Relaxed structures: Ba2MnP2O8

Biaxial strain was applied to Ba2MnP2O8 in the (001) plane. Positive strain is tensile. The atoms and the rest of the lattice relaxed, so that the only stress is the imposed one.

Ba2MnP2O8 (C2/m), spin-polarized, relaxed in HSE06:
{"group": "C2/m", "cell": {"a": 12.207, "b": 5.292, "c": 6.893, "beta": 104.81}, "sites": [["Ba", "4i", 0.1735, 0.5, 0.7127], ["Mn", "2a", 0, 0, 0], ["O", "4i", 0.0493, 0.5, 0.3216], ["O", "4i", 0.2414, 0, 0.6491], ["O", "8j", 0.1298, 0.2633, 0.0688], ["P", "4i", 0.1399, 0.5, 0.2055]]}

Ba2MnP2O8 (C2/m), spin-polarized, relaxed in PBEsol:
{"group": "C2/m", "cell": {"a": 12.119, "b": 5.26, "c": 6.815, "beta": 104.91}, "sites": [["Ba", "4i", 0.174, 0.5, 0.713], ["Mn", "2a", 0, 0, 0], ["O", "4i", 0.0478, 0.5, 0.3222], ["O", "4i", 0.2396, 0, 0.6462], ["O", "8j", 0.1301, 0.2604, 0.0651], ["P", "4i", 0.14, 0.5, 0.205]]}

Ba2MnP2O8 (C2/m), spin-polarized, relaxed in r2SCAN:
{"group": "C2/m", "cell": {"a": 12.21, "b": 5.284, "c": 6.867, "beta": 104.91}, "sites": [["Ba", "4i", 0.1737, 0.5, 0.7129], ["Mn", "2a", 0, 0, 0], ["O", "4i", 0.0487, 0.5, 0.3202], ["O", "4i", 0.2413, 0, 0.6487], ["O", "8j", 0.1297, 0.2625, 0.0666], ["P", "4i", 0.1398, 0.5, 0.2043]]}

Ba2MnP2O8 (C2/m), spin-polarized, relaxed in HISS:
{"group": "C2/m", "cell": {"a": 12.167, "b": 5.279, "c": 6.857, "beta": 104.82}, "sites": [["Ba", "4i", 0.1735, 0.5, 0.7128], ["Mn", "2a", 0, 0, 0], ["O", "4i", 0.0492, 0.5, 0.3204], ["O", "4i", 0.2418, 0, 0.6488], ["O", "8j", 0.1299, 0.2642, 0.0687], ["P", "4i", 0.14, 0.5, 0.2051]]}

Ba2MnP2O8 (C2/m), -1.6% biaxial strain in the (001) plane, spin-polarized, relaxed in HSE06:
{"group": "C2/m", "cell": {"a": 12.011, "b": 5.207, "c": 6.954, "beta": 104.09}, "sites": [["Ba", "4i", 0.1725, 0.5, 0.711], ["Mn", "2a", 0, 0, 0], ["O", "4i", 0.0491, 0.5, 0.3214], ["O", "4i", 0.239, 0, 0.6502], ["O", "8j", 0.1319, 0.2613, 0.0701], ["P", "4i", 0.1416, 0.5, 0.2057]]}

Ba2MnP2O8 (C2/m), -1.6% biaxial strain in the (001) plane, spin-polarized, relaxed in PBEsol:
{"group": "C2/m", "cell": {"a": 11.925, "b": 5.176, "c": 6.872, "beta": 104.09}, "sites": [["Ba", "4i", 0.173, 0.5, 0.7111], ["Mn", "2a", 0, 0, 0], ["O", "4i", 0.0478, 0.5, 0.3222], ["O", "4i", 0.2373, 0, 0.6476], ["O", "8j", 0.1323, 0.2584, 0.0661], ["P", "4i", 0.1417, 0.5, 0.205]]}

Ba2MnP2O8 (C2/m), -1.6% biaxial strain in the (001) plane, spin-polarized, relaxed in r2SCAN:
{"group": "C2/m", "cell": {"a": 12.015, "b": 5.2, "c": 6.923, "beta": 104.1}, "sites": [["Ba", "4i", 0.1726, 0.5, 0.7111], ["Mn", "2a", 0, 0, 0], ["O", "4i", 0.0486, 0.5, 0.3201], ["O", "4i", 0.2391, 0, 0.65], ["O", "8j", 0.1319, 0.2605, 0.0675], ["P", "4i", 0.1414, 0.5, 0.2043]]}

Ba2MnP2O8 (C2/m), -1.6% biaxial strain in the (001) plane, spin-polarized, relaxed in HISS:
{"group": "C2/m", "cell": {"a": 11.972, "b": 5.195, "c": 6.912, "beta": 104.05}, "sites": [["Ba", "4i", 0.1725, 0.5, 0.7111], ["Mn", "2a", 0, 0, 0], ["O", "4i", 0.0491, 0.5, 0.3203], ["O", "4i", 0.2395, 0, 0.65], ["O", "8j", 0.132, 0.2621, 0.0698], ["P", "4i", 0.1417, 0.5, 0.2052]]}

Ba2MnP2O8 (C2/m), -0.8% biaxial strain in the (001) plane, spin-polarized, relaxed in HSE06:
{"group": "C2/m", "cell": {"a": 12.109, "b": 5.25, "c": 6.923, "beta": 104.47}, "sites": [["Ba", "4i", 0.173, 0.5, 0.7118], ["Mn", "2a", 0, 0, 0], ["O", "4i", 0.0492, 0.5, 0.3215], ["O", "4i", 0.2402, 0, 0.6496], ["O", "8j", 0.1308, 0.2623, 0.0694], ["P", "4i", 0.1408, 0.5, 0.2056]]}

Ba2MnP2O8 (C2/m), -0.8% biaxial strain in the (001) plane, spin-polarized, relaxed in PBEsol:
{"group": "C2/m", "cell": {"a": 12.022, "b": 5.218, "c": 6.843, "beta": 104.51}, "sites": [["Ba", "4i", 0.1735, 0.5, 0.7121], ["Mn", "2a", 0, 0, 0], ["O", "4i", 0.0477, 0.5, 0.3221], ["O", "4i", 0.2385, 0, 0.6468], ["O", "8j", 0.1312, 0.2594, 0.0656], ["P", "4i", 0.1408, 0.5, 0.205]]}

Ba2MnP2O8 (C2/m), -0.8% biaxial strain in the (001) plane, spin-polarized, relaxed in r2SCAN:
{"group": "C2/m", "cell": {"a": 12.113, "b": 5.242, "c": 6.895, "beta": 104.52}, "sites": [["Ba", "4i", 0.1731, 0.5, 0.712], ["Mn", "2a", 0, 0, 0], ["O", "4i", 0.0486, 0.5, 0.3201], ["O", "4i", 0.2401, 0, 0.6493], ["O", "8j", 0.1308, 0.2615, 0.0671], ["P", "4i", 0.1406, 0.5, 0.2043]]}

Ba2MnP2O8 (C2/m), -0.8% biaxial strain in the (001) plane, spin-polarized, relaxed in HISS:
{"group": "C2/m", "cell": {"a": 12.07, "b": 5.237, "c": 6.884, "beta": 104.45}, "sites": [["Ba", "4i", 0.173, 0.5, 0.7119], ["Mn", "2a", 0, 0, 0], ["O", "4i", 0.0491, 0.5, 0.3202], ["O", "4i", 0.2407, 0, 0.6493], ["O", "8j", 0.131, 0.2631, 0.0693], ["P", "4i", 0.1408, 0.5, 0.2052]]}

Ba2MnP2O8 (C2/m), +0.8% biaxial strain in the (001) plane, spin-polarized, relaxed in HSE06:
{"group": "C2/m", "cell": {"a": 12.305, "b": 5.334, "c": 6.864, "beta": 105.15}, "sites": [["Ba", "4i", 0.174, 0.5, 0.7133], ["Mn", "2a", 0, 0, 0], ["O", "4i", 0.0494, 0.5, 0.3219], ["O", "4i", 0.2425, 0, 0.6487], ["O", "8j", 0.1287, 0.2644, 0.0681], ["P", "4i", 0.1392, 0.5, 0.2053]]}

Ba2MnP2O8 (C2/m), +0.8% biaxial strain in the (001) plane, spin-polarized, relaxed in PBEsol:
{"group": "C2/m", "cell": {"a": 12.216, "b": 5.302, "c": 6.788, "beta": 105.29}, "sites": [["Ba", "4i", 0.1746, 0.5, 0.7139], ["Mn", "2a", 0, 0, 0], ["O", "4i", 0.0479, 0.5, 0.3224], ["O", "4i", 0.2407, 0, 0.6457], ["O", "8j", 0.129, 0.2614, 0.0645], ["P", "4i", 0.1392, 0.5, 0.2049]]}

Ba2MnP2O8 (C2/m), +0.8% biaxial strain in the (001) plane, spin-polarized, relaxed in r2SCAN:
{"group": "C2/m", "cell": {"a": 12.308, "b": 5.327, "c": 6.841, "beta": 105.28}, "sites": [["Ba", "4i", 0.1742, 0.5, 0.7138], ["Mn", "2a", 0, 0, 0], ["O", "4i", 0.0488, 0.5, 0.3205], ["O", "4i", 0.2424, 0, 0.6483], ["O", "8j", 0.1286, 0.2635, 0.0661], ["P", "4i", 0.139, 0.5, 0.2043]]}

Ba2MnP2O8 (C2/m), +0.8% biaxial strain in the (001) plane, spin-polarized, relaxed in HISS:
{"group": "C2/m", "cell": {"a": 12.264, "b": 5.322, "c": 6.83, "beta": 105.17}, "sites": [["Ba", "4i", 0.174, 0.5, 0.7136], ["Mn", "2a", 0, 0, 0], ["O", "4i", 0.0494, 0.5, 0.3206], ["O", "4i", 0.243, 0, 0.6483], ["O", "8j", 0.1288, 0.2653, 0.0681], ["P", "4i", 0.1392, 0.5, 0.2049]]}

Ba2MnP2O8 (C2/m), +1.6% biaxial strain in the (001) plane, spin-polarized, relaxed in HSE06:
{"group": "C2/m", "cell": {"a": 12.402, "b": 5.377, "c": 6.836, "beta": 105.47}, "sites": [["Ba", "4i", 0.1745, 0.5, 0.7141], ["Mn", "2a", 0, 0, 0], ["O", "4i", 0.0497, 0.5, 0.3224], ["O", "4i", 0.2436, 0, 0.6484], ["O", "8j", 0.1276, 0.2654, 0.0674], ["P", "4i", 0.1384, 0.5, 0.2051]]}

Ba2MnP2O8 (C2/m), +1.6% biaxial strain in the (001) plane, spin-polarized, relaxed in PBEsol:
{"group": "C2/m", "cell": {"a": 12.313, "b": 5.344, "c": 6.76, "beta": 105.65}, "sites": [["Ba", "4i", 0.1751, 0.5, 0.7147], ["Mn", "2a", 0, 0, 0], ["O", "4i", 0.048, 0.5, 0.3227], ["O", "4i", 0.2419, 0, 0.6452], ["O", "8j", 0.1278, 0.2623, 0.064], ["P", "4i", 0.1384, 0.5, 0.2049]]}

Ba2MnP2O8 (C2/m), +1.6% biaxial strain in the (001) plane, spin-polarized, relaxed in r2SCAN:
{"group": "C2/m", "cell": {"a": 12.406, "b": 5.369, "c": 6.815, "beta": 105.63}, "sites": [["Ba", "4i", 0.1748, 0.5, 0.7147], ["Mn", "2a", 0, 0, 0], ["O", "4i", 0.049, 0.5, 0.3208], ["O", "4i", 0.2435, 0, 0.6479], ["O", "8j", 0.1275, 0.2645, 0.0655], ["P", "4i", 0.1382, 0.5, 0.2042]]}

Ba2MnP2O8 (C2/m), +1.6% biaxial strain in the (001) plane, spin-polarized, relaxed in HISS:
{"group": "C2/m", "cell": {"a": 12.362, "b": 5.364, "c": 6.803, "beta": 105.5}, "sites": [["Ba", "4i", 0.1745, 0.5, 0.7144], ["Mn", "2a", 0, 0, 0], ["O", "4i", 0.0495, 0.5, 0.3209], ["O", "4i", 0.2441, 0, 0.648], ["O", "8j", 0.1277, 0.2663, 0.0674], ["P", "4i", 0.1384, 0.5, 0.2048]]}

Ba2MnP2O8 (C2/m), +1.6% biaxial strain in the (001) plane, other dimensions held, spin-polarized, relaxed in HSE06:
{"group": "C2/m", "cell": {"a": 12.402, "b": 5.377, "c": 6.901, "beta": 105.05}, "sites": [["Ba", "4i", 0.1744, 0.5, 0.7134], ["Mn", "2a", 0, 0, 0], ["O", "4i", 0.0493, 0.5, 0.3224], ["O", "4i", 0.2444, 0, 0.6505], ["O", "8j", 0.1275, 0.2655, 0.0688], ["P", "4i", 0.138, 0.5, 0.2051]]}

Ba2MnP2O8 (C2/m), +1.6% biaxial strain in the (001) plane, other dimensions held, spin-polarized, relaxed in PBEsol:
{"group": "C2/m", "cell": {"a": 12.313, "b": 5.344, "c": 6.823, "beta": 105.14}, "sites": [["Ba", "4i", 0.175, 0.5, 0.714], ["Mn", "2a", 0, 0, 0], ["O", "4i", 0.0477, 0.5, 0.3231], ["O", "4i", 0.2427, 0, 0.6476], ["O", "8j", 0.1277, 0.2624, 0.0653], ["P", "4i", 0.1379, 0.5, 0.2048]]}

Ba2MnP2O8 (C2/m), +1.6% biaxial strain in the (001) plane, other dimensions held, spin-polarized, relaxed in r2SCAN:
{"group": "C2/m", "cell": {"a": 12.406, "b": 5.369, "c": 6.875, "beta": 105.14}, "sites": [["Ba", "4i", 0.1747, 0.5, 0.714], ["Mn", "2a", 0, 0, 0], ["O", "4i", 0.0487, 0.5, 0.3211], ["O", "4i", 0.2443, 0, 0.6502], ["O", "8j", 0.1273, 0.2646, 0.0667], ["P", "4i", 0.1378, 0.5, 0.2041]]}

Ba2MnP2O8 (C2/m), +1.6% biaxial strain in the (001) plane, other dimensions held, spin-polarized, relaxed in HISS:
{"group": "C2/m", "cell": {"a": 12.362, "b": 5.364, "c": 6.864, "beta": 105.05}, "sites": [["Ba", "4i", 0.1745, 0.5, 0.7135], ["Mn", "2a", 0, 0, 0], ["O", "4i", 0.0492, 0.5, 0.3212], ["O", "4i", 0.2449, 0, 0.6501], ["O", "8j", 0.1276, 0.2664, 0.0687], ["P", "4i", 0.138, 0.5, 0.2047]]}
